Relaxed structures: CuAl2O4

In CuAl2O4, one Cu atom in 4 was replaced by Ni or Ge. All runs used one cell of 28 atoms, in which the atoms and the lattice relaxed.

CuAl2O4 (started in Fddd), spin-polarized, relaxed in PBEsol:
{"group": "I4_1/amd", "origin": 2, "cell": {"a": 5.712, "c": 8.081}, "sites": [["Al", "8c", 0, 0, 0], ["Cu", "4b", 0, 0.25, 0.375], ["O", "16h", 0, 0.0282, 0.7641]]}

Ni substituting for Cu in CuAl2O4 (Fddd), 1 in 4, spin-polarized, relaxed in PBEsol:
{"group": "P-4m2", "cell": {"a": 5.704, "c": 8.097}, "sites": [["Al", "4j", 0, 0.2498, 0.1241], ["Al", "4k", 0.2524, 0.5, 0.3755], ["Cu", "1b", 0.5, 0.5, 0], ["Cu", "2g", 0, 0.5, 0.7511], ["Ni", "1d", 0, 0, 0.5], ["O", "4j", 0, 0.2213, 0.8893], ["O", "4j", 0, 0.274, 0.3641], ["O", "4k", 0.2206, 0.5, 0.1426], ["O", "4k", 0.2773, 0.5, 0.6098]]}

Ni substituting for Cu in CuAl2O4 (Fddd), 1 in 4, spin-polarized, relaxed in r2SCAN (doubtful: the cells may differ in a second way, such as a distortion that only some of them made, so their differences needn't come from the stated change):
{"group": "P-4m2", "cell": {"a": 5.661, "c": 8.204}, "sites": [["Al", "4j", 0, 0.251, 0.1248], ["Al", "4k", 0.2541, 0.5, 0.3764], ["Cu", "1b", 0.5, 0.5, 0], ["Cu", "2g", 0, 0.5, 0.7558], ["Ni", "1d", 0, 0, 0.5], ["O", "4j", 0, 0.2243, 0.893], ["O", "4j", 0, 0.2708, 0.361], ["O", "4k", 0.2223, 0.5, 0.1455], ["O", "4k", 0.2755, 0.5, 0.607]]}

Ge substituting for Cu in CuAl2O4 (Fddd), 1 in 4, spin-polarized, relaxed in PBEsol:
{"group": "P-4m2", "cell": {"a": 5.713, "c": 8.152}, "sites": [["Al", "4j", 0, 0.2501, 0.1181], ["Al", "4k", 0.2622, 0.5, 0.376], ["Cu", "1b", 0.5, 0.5, 0], ["Cu", "2g", 0, 0.5, 0.7539], ["Ge", "1d", 0, 0, 0.5], ["O", "4j", 0, 0.2177, 0.8888], ["O", "4j", 0, 0.2608, 0.3751], ["O", "4k", 0.2145, 0.5, 0.1518], ["O", "4k", 0.2762, 0.5, 0.6068]]}

Ge substituting for Cu in CuAl2O4 (Fddd), 1 in 4, spin-polarized, relaxed in r2SCAN (doubtful: the cells may differ in a second way, such as a distortion that only some of them made, so their differences needn't come from the stated change):
{"group": "P-4m2", "cell": {"a": 5.693, "c": 8.193}, "sites": [["Al", "4j", 0, 0.2499, 0.1175], ["Al", "4k", 0.2617, 0.5, 0.3762], ["Cu", "1b", 0.5, 0.5, 0], ["Cu", "2g", 0, 0.5, 0.7502], ["Ge", "1d", 0, 0, 0.5], ["O", "4j", 0, 0.2182, 0.8903], ["O", "4j", 0, 0.2597, 0.3764], ["O", "4k", 0.2138, 0.5, 0.154], ["O", "4k", 0.2765, 0.5, 0.6055]]}

Ge substituting for Cu in CuAl2O4 (Fddd), 1 in 4, spin-polarized, relaxed in HSE06 (doubtful: the cells may differ in a second way, such as a distortion that only some of them made, so their differences needn't come from the stated change):
{"group": "P-4m2", "cell": {"a": 5.689, "c": 8.223}, "sites": [["Al", "4j", 0, 0.2507, 0.1171], ["Al", "4k", 0.2611, 0.5, 0.3761], ["Cu", "1b", 0.5, 0.5, 0], ["Cu", "2g", 0, 0.5, 0.7489], ["Ge", "1d", 0, 0, 0.5], ["O", "4j", 0, 0.2182, 0.8906], ["O", "4j", 0, 0.2589, 0.3778], ["O", "4k", 0.2124, 0.5, 0.1561], ["O", "4k", 0.2761, 0.5, 0.6049]]}

Ge substituting for Cu in CuAl2O4 (Fddd), 1 in 4, spin-polarized, relaxed in HSEsol (doubtful: the cells may differ in a second way, such as a distortion that only some of them made, so their differences needn't come from the stated change):
{"group": "P-4m2", "cell": {"a": 5.65, "c": 8.155}, "sites": [["Al", "4j", 0, 0.2508, 0.1172], ["Al", "4k", 0.261, 0.5, 0.3758], ["Cu", "1b", 0.5, 0.5, 0], ["Cu", "2g", 0, 0.5, 0.7496], ["Ge", "1d", 0, 0, 0.5], ["O", "4j", 0, 0.2185, 0.89], ["O", "4j", 0, 0.2591, 0.3773], ["O", "4k", 0.2134, 0.5, 0.155], ["O", "4k", 0.2751, 0.5, 0.6052]]}
